Relaxed structures: AlFeNi2C

In AlFeNi2C, every Fe atom was replaced by Cr, Mn, Co or Ru. Each began in the structure of AlFeNi2C, and the atoms and the lattice relaxed within its symmetry.

AlCrNi2C (P4/mmm), spin-polarized, relaxed in PBEsol:
{"group": "P4/mmm", "cell": {"a": 3.743, "c": 3.788}, "sites": [["Al", "1a", 0, 0, 0], ["C", "1d", 0.5, 0.5, 0.5], ["Cr", "1c", 0.5, 0.5, 0], ["Ni", "2e", 0, 0.5, 0.5]]}

AlCrNi2C (P4/mmm), spin-polarized, relaxed in HSE06:
{"group": "P4/mmm", "cell": {"a": 3.82, "c": 3.782}, "sites": [["Al", "1a", 0, 0, 0], ["C", "1d", 0.5, 0.5, 0.5], ["Cr", "1c", 0.5, 0.5, 0], ["Ni", "2e", 0, 0.5, 0.5]]}

AlMnNi2C (P4/mmm), spin-polarized, relaxed in PBEsol:
{"group": "P4/mmm", "cell": {"a": 3.728, "c": 3.715}, "sites": [["Al", "1a", 0, 0, 0], ["C", "1d", 0.5, 0.5, 0.5], ["Mn", "1c", 0.5, 0.5, 0], ["Ni", "2e", 0, 0.5, 0.5]]}

AlMnNi2C (P4/mmm), spin-polarized, relaxed in HSE06:
{"group": "P4/mmm", "cell": {"a": 3.813, "c": 3.855}, "sites": [["Al", "1a", 0, 0, 0], ["C", "1d", 0.5, 0.5, 0.5], ["Mn", "1c", 0.5, 0.5, 0], ["Ni", "2e", 0, 0.5, 0.5]]}

AlCoNi2C (P4/mmm), spin-polarized, relaxed in PBEsol:
{"group": "P4/mmm", "cell": {"a": 3.735, "c": 3.675}, "sites": [["Al", "1a", 0, 0, 0], ["C", "1d", 0.5, 0.5, 0.5], ["Co", "1c", 0.5, 0.5, 0], ["Ni", "2e", 0, 0.5, 0.5]]}

AlCoNi2C (P4/mmm), spin-polarized, relaxed in HSE06:
{"group": "P4/mmm", "cell": {"a": 3.748, "c": 3.715}, "sites": [["Al", "1a", 0, 0, 0], ["C", "1d", 0.5, 0.5, 0.5], ["Co", "1c", 0.5, 0.5, 0], ["Ni", "2e", 0, 0.5, 0.5]]}

AlRuNi2C (P4/mmm), unstable to distortion according to a learned potential, relaxed in HSE06:
{"group": "P4/mmm", "cell": {"a": 3.765, "c": 3.906}, "sites": [["Al", "1a", 0, 0, 0], ["C", "1d", 0.5, 0.5, 0.5], ["Ni", "2e", 0, 0.5, 0.5], ["Ru", "1c", 0.5, 0.5, 0]]}
